MgScAg4 (F-43m)

This crystal was derived from MgScCu4 (F-43m) by replacing Cu by Ag.

Method
The geometry is from r2SCAN (our DFT code, 500 eV cutoff) under symmetry constraints. Values from the hybrid HSE06 (our DFT code), PBEsol (our DFT code) and the machine-learned potential PET-OMat-S follow a separate relaxation.

Computing times, on virtual CPUs of a shared AMD EPYC server
Method | k-points | One run
r2SCAN (our DFT code) | 9×9×9 | 47 s on 1 CPU
r2SCAN (VASP) | 9×9×9 | not given
PBEsol (our DFT code) | 9×9×9 | 38 s on 1 CPU
r2SCAN+D3(BJ)-ATM+SOC (our DFT code) | 9×9×9 | 86 s on 1 CPU
r2SCAN-L (VASP) | 9×9×9 | not given
HSE06 (our DFT code) | 7×7×7 | 50 s on 6 CPUs
PET-OMat-S | n/a | under 1 s on 1 CPU
One run is the wall time to compute the 6-atom cell from scratch, at fixed geometry with those k-points, plus any analysis of its bands, orbitals and charges, which differs between methods.

HSE06 tends to make a metal's bands too wide and its moments too large, so a GGA is often nearer to measurement. The density of states is a broadened average over interpolated bands, and can be 20% or more from the value at the Fermi level itself. The k-mesh alone can make changes of about 3% in the density of states, so its trend here is hardly resolved.

Structure
Cubic, F-43m (No. 216), with a = 7.728 Å
Mg 4c (1/4, 1/4, 1/4)
Sc 4a (0, 0, 0)
Ag 16e (0.125, 0.125, 0.625)

Properties
Property | r2SCAN | HSE06 | PBEsol | PET-OMat-S
Formation energy (eV/atom) | −0.112 | −0.115 | −0.150 | −0.127
Volume per atom (Å³) | 19.23 | 19.60 | 18.72 | 19.76
Bulk modulus (GPa) | n/a | 81 | 95 | 74
Density of states within 0.4 eV of E_F (states/eV per atom) | 0.50 | 0.46 | 0.55 | n/a
Shear modulus (GPa) | n/a | 37 | 37 | 28
Debye temperature from elasticity (K) | n/a | 282 | 281 | 246

It has no band gap in r2SCAN. It has none in HSE06 either.

Stability
At 0 K, r2SCAN finds a vibration that is very soft or unstable, though PBEsol finds no imaginary vibration at the zone centre.